Computed properties of MoCrS6 (Fm-3m)

The starting structure is that of WTeO6 (Fm-3m), with O replaced by S and W replaced by Cr and Te replaced by Mo.

VASP relaxed the cell in PBE, with PBE PAW potentials (S, Cr_pv, Mo_sv), a 500 eV cutoff, Gaussian smearing of 0.1 eV. A copy was also relaxed with the machine-learned potential PET-OMat-S.

Computing times, on virtual CPUs of a shared server
Method | k-points | One run
PBE (VASP) | 8×8×8 | 3 min on 6 CPUs
PET-OMat-S | n/a | under 1 s on 1 CPU
One run is the wall time to compute the 8-atom cell from scratch, at fixed geometry with those k-points, plus any analysis of its bands, orbitals and charges, which differs between methods.

A machine-learned potential finds that this structure, once disturbed, distorts and gains at least 328 meV per atom. The density of states is a broadened average over interpolated bands, and can be 20% or more from the value at the Fermi level itself. The formation energy's elemental references include the S8 molecule. The spins were started parallel, and another order may lie lower.

data_MoCrS6
_symmetry_space_group_name_H-M 'Fm-3m'
_symmetry_Int_Tables_number 225
_cell_length_a 9.179
_cell_length_b 9.179
_cell_length_c 9.179
_cell_angle_alpha 90
_cell_angle_beta 90
_cell_angle_gamma 90
loop_
_atom_site_label
_atom_site_fract_x
_atom_site_fract_y
_atom_site_fract_z
S1 0 0 0.2463
Cr1 0 0 0
Mo1 0 0 0.5

Property | PBE | PET-OMat-S
Formation energy (eV/atom) | 0.120 | 0.127
Spin moment per atom (μB) | 0.16 | n/a
Volume per atom (Å³) | 24.17 | 24.10
Bulk modulus (GPa) | n/a | 77
Density of states at E_F (states/eV per atom) | 0.88 | n/a

It has no band gap in PBE, and the states at the Fermi level are mainly S p and Cr d.

At 0 K, PET-OMat-S finds it unstable, with imaginary vibration at the zone centre (down to 182i cm⁻¹). In PBE it is unstable against its elements.